Relaxed structures: Ga4PAs3

In Ga4PAs3, every P atom was replaced by N or Sb. Each began in the structure of Ga4PAs3, and the atoms and the lattice relaxed within its symmetry.

Ga4PAs3 (P3m1), relaxed in PBEsol (VASP):
{"group": "P3m1", "cell": {"a": 3.951, "c": 13.032}, "sites": [["As", "1b", "1/3", "2/3", 0.1869], ["As", "1c", "2/3", "1/3", 0.4402], ["As", "1c", "2/3", "1/3", 0.9334], ["Ga", "1b", "1/3", "2/3", 0.5055], ["Ga", "1b", "1/3", "2/3", 0.9984], ["Ga", "1c", "2/3", "1/3", 0.2518], ["Ga", "1c", "2/3", "1/3", 0.7445], ["P", "1b", "1/3", "2/3", 0.6873]]}

Ga4PAs3 (P3m1), relaxed in PBE (GPAW):
{"group": "P3m1", "cell": {"a": 4.026, "c": 13.272}, "sites": [["As", "1b", "1/3", "2/3", 0.1869], ["As", "1c", "2/3", "1/3", 0.4402], ["As", "1c", "2/3", "1/3", 0.9336], ["Ga", "1b", "1/3", "2/3", 0.5052], ["Ga", "1b", "1/3", "2/3", 0.9983], ["Ga", "1c", "2/3", "1/3", 0.2517], ["Ga", "1c", "2/3", "1/3", 0.7448], ["P", "1b", "1/3", "2/3", 0.6873]]}

Ga4NAs3 (P3m1), unstable to distortion according to a learned potential, relaxed in PBEsol (VASP):
{"group": "P3m1", "cell": {"a": 3.813, "c": 12.55}, "sites": [["As", "1b", "1/3", "2/3", 0.1861], ["As", "1c", "2/3", "1/3", 0.4534], ["As", "1c", "2/3", "1/3", 0.9191], ["Ga", "1b", "1/3", "2/3", 0.5304], ["Ga", "1b", "1/3", "2/3", 0.9912], ["Ga", "1c", "2/3", "1/3", 0.2597], ["Ga", "1c", "2/3", "1/3", 0.7228], ["N", "1b", "1/3", "2/3", 0.6854]]}

Ga4NAs3 (P3m1), unstable to distortion according to a learned potential, relaxed in PBE (CP2K):
{"group": "P3m1", "cell": {"a": 3.885, "c": 12.758}, "sites": [["As", "1b", "1/3", "2/3", 0.1864], ["As", "1c", "2/3", "1/3", 0.4536], ["As", "1c", "2/3", "1/3", 0.9197], ["Ga", "1b", "1/3", "2/3", 0.5298], ["Ga", "1b", "1/3", "2/3", 0.991], ["Ga", "1c", "2/3", "1/3", 0.2594], ["Ga", "1c", "2/3", "1/3", 0.7233], ["N", "1b", "1/3", "2/3", 0.6847]]}

Ga4SbAs3 (P3m1), relaxed in PBE (GPAW):
{"group": "P3m1", "cell": {"a": 4.147, "c": 13.673}, "sites": [["As", "1b", "1/3", "2/3", 0.1871], ["As", "1c", "2/3", "1/3", 0.4303], ["As", "1c", "2/3", "1/3", 0.9441], ["Ga", "1b", "1/3", "2/3", 0.0034], ["Ga", "1b", "1/3", "2/3", 0.4895], ["Ga", "1c", "2/3", "1/3", 0.2463], ["Ga", "1c", "2/3", "1/3", 0.7612], ["Sb", "1b", "1/3", "2/3", 0.6861]]}
